Relaxed structures: AgAuCuSn

In AgAuCuSn, every Sn atom was replaced by In or Bi. Each began in the structure of AgAuCuSn, and the atoms and the lattice relaxed within its symmetry.

AgAuCuBi (P3m1), held on the lattice of AgAuCuSn, relaxed in PBEsol (VASP):
{"group": "P3m1", "cell": {"a": 3.025, "c": 8.83}, "sites": [["Ag", "1b", "1/3", "2/3", 0.5168], ["Au", "1a", 0, 0, 0.2716], ["Bi", "1b", "1/3", "2/3", 0.9807], ["Cu", "1a", 0, 0, 0.7309]]}
